Relaxed structures: Sn2GeSi

The amount of In in Sn2GeSi was varied, by putting it in place of one Ge atom in cells of 28 and 16 atoms. In each cell the atoms and the lattice relaxed.

In substituting for Ge in Sn2GeSi (R3m), 14.3% In, relaxed in LDA (Quantum ESPRESSO):
{"group": "R3", "cell": {"a": 11.134, "c": 21.313}, "sites": [["Ge", "9b", 0.0428, 0.2345, 0.4241], ["Ge", "9b", 0.1453, 0.7131, 0.7546], ["In", "3a", 0, 0, 0.758], ["Si", "3a", 0, 0, 0.12], ["Si", "9b", 0.051, 0.2505, 0.7879], ["Si", "9b", 0.1391, 0.7112, 0.1202], ["Sn", "3a", 0, 0, 0.2414], ["Sn", "3a", 0, 0, 0.6291], ["Sn", "9b", 0.0509, 0.2381, 0.3009], ["Sn", "9b", 0.0511, 0.2451, 0.9082], ["Sn", "9b", 0.1421, 0.7141, 0.2403], ["Sn", "9b", 0.1457, 0.7161, 0.6309]]}

In substituting for Ge in Sn2GeSi (R3m), 25% In, relaxed in LDA (Quantum ESPRESSO):
{"group": "R3m", "cell": {"a": 8.449, "c": 21.343}, "sites": [["Ge", "9b", 0.1686, 0.3371, 0.089], ["In", "3a", 0, 0, 0.7622], ["Si", "3a", 0, 0, 0.1201], ["Si", "9b", 0.0111, 0.5055, 0.1201], ["Sn", "3a", 0, 0, 0.2415], ["Sn", "3a", 0, 0, 0.6351], ["Sn", "9b", 0.0035, 0.5017, 0.6311], ["Sn", "9b", 0.009, 0.5045, 0.2402]]}
